Relaxed structures: HfZrSn2Se8

In a sheet of HfZrSn2Se8, every Se atom was replaced by S or Te. Each began in the structure of HfZrSn2Se8, and the atoms and the in-plane lattice relaxed within its symmetry.

A sheet of HfZrSn2Se8, relaxed in PBEsol (VASP):
12
Lattice="7.4083 0 0 -3.7041 6.6716 0 0 0 16.2188" pbc="T T F"
Se -0.015 2.272 6.514
Se 3.72 2.272 6.514
Se -1.852 5.507 6.529
Se 1.852 5.527 6.52
Sn 0 0 8.109
Sn 3.704 0 8.109
Hf -1.852 3.336 8.109
Zr 1.852 3.336 8.109
Se 1.852 1.144 9.699
Se 5.556 1.165 9.69
Se -0.015 4.4 9.705
Se 3.72 4.4 9.705

A sheet of HfZrSn2S8, relaxed in PBEsol (VASP):
12
Lattice="7.2373 0 0 -3.6186 6.3571 0 0 0 16.0123" pbc="T T F"
S -0.015 2.17 6.543
S 3.634 2.17 6.543
S -1.809 5.307 6.549
S 1.809 5.329 6.54
Sn 0 0 8.006
Sn 3.619 0 8.006
Hf -1.809 3.179 8.006
Zr 1.809 3.179 8.006
S 1.809 1.028 9.473
S 5.428 1.05 9.464
S -0.015 4.187 9.469
S 3.634 4.187 9.469

A sheet of HfZrSn2Te8, relaxed in PBEsol (VASP):
12
Lattice="7.8278 0 0 -3.9139 7.1229 0 0 0 16.448" pbc="T T F"
Te -0.015 2.438 6.448
Te 3.928 2.438 6.448
Te -1.957 5.819 6.463
Te 1.957 5.838 6.453
Sn 0 0 8.224
Sn 3.914 0 8.224
Hf -1.957 3.561 8.224
Zr 1.957 3.561 8.224
Te 1.957 1.285 9.995
Te 5.871 1.304 9.985
Te -0.015 4.685 10
Te 3.928 4.685 10

A sheet of HfZrSn2S8, held on the lattice of HfZrSn2Se8, relaxed in PBEsol (VASP):
12
Lattice="7.4551 0 0 -3.7275 6.6438 0 0 0 16.2188" pbc="T T F"
S -0.016 2.262 6.719
S 3.743 2.262 6.719
S -1.864 5.538 6.712
S 1.864 5.565 6.707
Sn 0 0 8.109
Sn 3.728 0 8.109
Hf -1.864 3.322 8.109
Zr 1.864 3.322 8.109
S 1.864 1.079 9.512
S 5.591 1.105 9.507
S -0.016 4.381 9.5
S 3.743 4.381 9.5
